Orthorhombic Al4NP2Sb from first principles

This crystal was modelled from Ga4NP2Sb (Pm; itself made from GaP by substitution) by replacing Ga by Al, then rearranging the P and Sb atoms into a pattern of space group Cm.

How was it computed?
We optimised the atoms and lattice with plane-wave r2SCAN in VASP, keeping the symmetry. We then ran the hybrid HSE06 (VASP) on the result. For comparison we relaxed it with PBEsol (VASP).

Computing times, on virtual CPUs of a shared Intel Xeon server
Method | k-points | One run
r2SCAN (VASP) | 6×6×6 | not given
r2SCAN (GPAW) | 6×6×6 | 17 min on 8 CPUs
PBEsol (VASP) | 6×6×6 | not given
HSE06 (VASP) | 6×6×6 | not given
One run is the wall time to compute the 16-atom cell from scratch, at fixed geometry with those k-points, plus any analysis of its bands, orbitals and charges, which differs between methods. HSE06 (VASP) takes its exact exchange from every second k-point along each axis.

The formation energy's elemental references include orthorhombic P. HSE06 tends to make a metal's bands too wide and its moments too large, so a GGA is often nearer to measurement. The density of states is a broadened average over interpolated bands, and can be 20% or more from the value at the Fermi level itself.

Where are the atoms?
The crystal is orthorhombic (Ima2). Its primitive cell in extended XYZ format, in Å:
16
Lattice="0 -7.5965 0 6.5662 -3.7983 0.0205 -2.1688 3.7983 6.1977" pbc="T T T"
N 2.23 0 5.419
N 2.23 -3.798 5.419
P 0.051 0 2.296
P 0.051 -3.798 2.296
P -1.095 1.899 5.466
P 3.246 -5.697 2.34
Sb -1.058 -1.899 5.454
Sb 3.27 -1.899 2.309
Al 4.063 -0.089 6.138
Al 4.063 -3.709 6.138
Al 1.434 -1.899 6.082
Al 1.34 -5.697 5.949
Al 2.163 0.089 3.451
Al 2.163 -3.888 3.451
Al -0.944 -5.697 3.165
Al 5.466 -5.697 2.965

What does the calculation predict?
Formation energy (eV/atom): r2SCAN gives −0.485, PBEsol gives −0.368
Volume per atom (Å³): r2SCAN gives 19.34, PBEsol gives 19.18
Density of states within 0.4 eV of E_F (states/eV per atom): r2SCAN gives 0.19, HSE06 gives 0.14, PBEsol gives 0.25

It has no band gap in r2SCAN, and the states at the Fermi level are mainly P p and Sb p. It has none in HSE06 either.

What is known of its stability?
At 0 K, the machine-learned potential PET-OMAD-S finds no imaginary vibration at the zone centre. In r2SCAN another ordering, of space group P1, lies 26 meV/atom lower.